Hexagonal Mn4ZnGaN2 from first principles

The starting structure is a calculated one from the Open Quantum Materials Database.

How was it computed?
Structure relaxed by r2SCAN in our DFT code. Relaxed separately: the hybrid HSE06 (our DFT code) and PBEsol (VASP).

Computing times, on virtual CPUs of a shared AMD EPYC server
Method | k-points | One run
r2SCAN (our DFT code) | 16×16×3 | 2.5 min on 1 CPU
r2SCAN (VASP) | 16×16×3 | not given
PBEsol (VASP) | 16×16×3 | not given
OFR2 (VASP) | 16×16×3 | not given
r2SCAN+rVV10 (our DFT code) | 16×16×3 | 77 s on 1 CPU
HSE06 (our DFT code) | 13×13×3 | 2.6 min on 16 CPUs
PBEsol+DMFT (w2dynamics) | 22×22×4 | not given
One run is the wall time to compute the 8-atom cell from scratch, at fixed geometry with those k-points, plus any analysis of its bands, orbitals and charges, which differs between methods. DMFT's k-points and times are for primitive cells, which can have fewer atoms, and one run covers its bands and all the iterations of its loop.

r2SCAN tends to overstate a metal's moments. The formation energy's elemental references include antiferromagnetic fcc Mn. HSE06 tends to make a metal's bands too wide and its moments too large, so a GGA is often nearer to measurement. The density of states is a broadened average over interpolated bands, and can be 20% or more from the value at the Fermi level itself. Bulk Mn4ZnGaN2 was computed with parallel spins. At its relaxed geometry under PBEsol, the lower of two antiparallel starts ends about 30 meV per magnetic atom higher, and no other order was tried. That test may not hold for r2SCAN, which finds much larger moments.

Where are the atoms?
{"space_group": "P-6m2 (No. 187)", "abc_angstrom": [2.851, 2.851, 12.89], "angles": [90, 90, 120], "sites": [["N", "2h", 0.3333, 0.6667, 0.2447], ["Mn", "2i", 0.6667, 0.3333, 0.3405], ["Mn", "2g", 0, 0, 0.1632], ["Zn", "1e", 0.6667, 0.3333, 0], ["Ga", "1b", 0, 0, 0.5]]}

What does the calculation predict?
Formation energy (eV/atom): r2SCAN gives −0.311, PBEsol gives −0.355
Spin moment per atom (μB): r2SCAN gives 1.40, HSE06 gives 2.08, PBEsol gives 0.83
Volume per atom (Å³): r2SCAN gives 11.34, PBEsol gives 10.46
Density of states at E_F (states/eV per atom): r2SCAN gives 0.45, HSE06 gives 0.24, PBEsol gives 0.63

It has no band gap in r2SCAN, and the states at the Fermi level are mainly Mn d. It has none in HSE06 either. Dynamical mean-field theory (PBEsol+DMFT in w2dynamics; U = 6.8 eV and J = 0.76 eV on Mn d; a static U of 6 eV on N p) describes the paramagnet at 600 K. Such results depend on U and J, and some true Mott insulators stay metals. The paramagnet is a bad metal, in which d electrons of Mn scatter too strongly to form quasiparticles, so it has no mass enhancement. It has unscreened d moments of up to 2.8 μB.

What is known of its stability?
At 0 K, the machine-learned potential PET-OMat-S finds no imaginary vibration in a supercell of 32 atoms.